Relaxed structures: ScAu5

Films of ScAu5 with (10-10) faces were cut to different thicknesses. Each has the bulk's composition, and bare surfaces. Indices refer to the conventional cell of the ordered crystal (P-62m). On the hexagonal axes of the simpler crystal in which Sc and Au aren't told apart, (10-10) is of the type {11-20}. The in-plane lattice was held at the bulk's, and all atoms relaxed.

ScAu5 (P-62m), relaxed in PBEsol:
{"group": "P-62m", "cell": {"a": 4.997, "c": 4.81}, "sites": [["Au", "2c", "1/3", "2/3", 0], ["Au", "3g", 0, 0.3293, 0.5], ["Sc", "1a", 0, 0, 0]]}

The (10-10) surface of ScAu5 (P-62m), 4.3 Å film, relaxed in r2SCAN:
6
Lattice="5.0371 0 0 0 4.8832 0 0 0 15.8822" pbc="T T F"
Au 0.154 0 6.457
Au 1.593 2.442 6.513
Sc 2.514 0 7.941
Au 4.066 2.442 7.941
Au 0.154 0 9.425
Au 1.593 2.442 9.369

The (10-10) surface of ScAu5 (P-62m), 4.3 Å film, relaxed in PBEsol:
6
Lattice="4.9975 0 0 0 4.8102 0 0 0 15.8822" pbc="T T F"
Au 0.129 0 6.489
Au 1.587 2.405 6.527
Sc 2.506 0 7.941
Au 4.057 2.405 7.941
Au 0.129 0 9.393
Au 1.587 2.405 9.355

The (10-10) surface of ScAu5 (P-62m), 8.6 Å film, relaxed in r2SCAN:
12
Lattice="5.0371 0 0 0 4.8832 0 0 0 20.2055" pbc="T T F"
Au 0.069 0 6.55
Au 1.459 2.442 6.658
Au 3.999 2.442 7.589
Sc 2.536 0 7.938
Au 0.077 0 9.406
Au 1.935 2.442 9.522
Au 4.454 2.442 10.684
Au 2.595 0 10.8
Sc 0.017 0 12.268
Au 1.48 2.442 12.617
Au 3.978 2.442 13.547
Au 2.587 0 13.656

The (10-10) surface of ScAu5 (P-62m), 8.6 Å film, relaxed in PBEsol:
12
Lattice="4.9975 0 0 0 4.8102 0 0 0 20.2055" pbc="T T F"
Au 0.071 0 6.573
Au 1.484 2.405 6.692
Au 4.006 2.405 7.688
Sc 2.523 0 7.95
Au 0.066 0 9.398
Au 1.845 2.405 9.523
Au 4.344 2.405 10.683
Au 2.564 0 10.807
Sc 0.024 0 12.256
Au 1.507 2.405 12.517
Au 3.983 2.405 13.514
Au 2.57 0 13.632

The (10-10) surface of ScAu5 (P-62m), 13.0 Å film, relaxed in r2SCAN:
18
Lattice="5.0371 0 0 0 4.8832 0 0 0 24.5287" pbc="T T F"
Au 0.017 0 6.494
Au 1.4 2.442 6.62
Au 3.94 2.442 7.534
Sc 2.497 0 7.885
Au 0.029 0 9.373
Au 1.842 2.442 9.43
Au 2.598 0 10.801
Au 4.374 2.442 10.79
Sc 0.067 0 12.264
Au 1.797 2.442 12.264
Au 2.598 0 13.727
Au 4.374 2.442 13.739
Au 1.842 2.442 15.099
Au 0.029 0 15.156
Sc 2.497 0 16.644
Au 3.94 2.442 16.995
Au 1.4 2.442 17.908
Au 0.017 0 18.035

The (10-10) surface of ScAu5 (P-62m), 13.0 Å film, relaxed in PBEsol:
18
Lattice="4.9975 0 0 0 4.8102 0 0 0 24.5287" pbc="T T F"
Au 0.038 0 6.54
Au 1.461 2.405 6.656
Au 3.982 2.405 7.692
Sc 2.496 0 7.917
Au 0.02 0 9.384
Au 1.755 2.405 9.452
Au 2.559 0 10.813
Au 4.282 2.405 10.801
Sc 0.047 0 12.264
Au 1.751 2.405 12.264
Au 2.559 0 13.716
Au 4.282 2.405 13.728
Au 0.02 0 15.144
Au 1.755 2.405 15.076
Sc 2.496 0 16.612
Au 3.982 2.405 16.837
Au 1.461 2.405 17.873
Au 0.038 0 17.989

The (10-10) surface of ScAu5 (P-62m), 17.3 Å film, relaxed in r2SCAN:
24
Lattice="5.0371 0 0 0 4.8832 0 0 0 28.852" pbc="T T F"
Au 5.031 0 6.488
Au 1.383 2.442 6.615
Au 3.921 2.442 7.542
Sc 2.473 0 7.874
Au 0.009 0 9.359
Au 1.808 2.442 9.429
Au 2.578 0 10.783
Au 4.337 2.442 10.783
Sc 0.063 0 12.235
Au 1.74 2.442 12.282
Au 2.593 0 13.698
Au 4.287 2.442 13.662
Au 0.075 0 15.154
Au 1.768 2.442 15.19
Sc 2.581 0 16.617
Au 4.258 2.442 16.57
Au 0.06 0 18.069
Au 1.818 2.442 18.069
Au 4.327 2.442 19.423
Au 2.527 0 19.493
Sc 4.992 0 20.978
Au 1.403 2.442 21.31
Au 3.901 2.442 22.237
Au 2.512 0 22.364

The (10-10) surface of ScAu5 (P-62m), 17.3 Å film, relaxed in PBEsol:
24
Lattice="4.9975 0 0 0 4.8102 0 0 0 28.852" pbc="T T F"
Au 0.017 0 6.552
Au 1.444 2.405 6.674
Au 3.965 2.405 7.719
Sc 2.477 0 7.923
Au 0.003 0 9.388
Au 1.723 2.405 9.47
Au 2.543 0 10.812
Au 4.249 2.405 10.805
Sc 0.048 0 12.248
Au 1.718 2.405 12.3
Au 2.557 0 13.708
Au 4.244 2.405 13.67
Au 0.058 0 15.144
Au 1.745 2.405 15.182
Sc 2.547 0 16.604
Au 4.217 2.405 16.552
Au 0.044 0 18.04
Au 1.75 2.405 18.047
Au 4.222 2.405 19.382
Au 2.501 0 19.464
Sc 4.976 0 20.929
Au 1.466 2.405 21.133
Au 3.942 2.405 22.178
Au 2.516 0 22.3
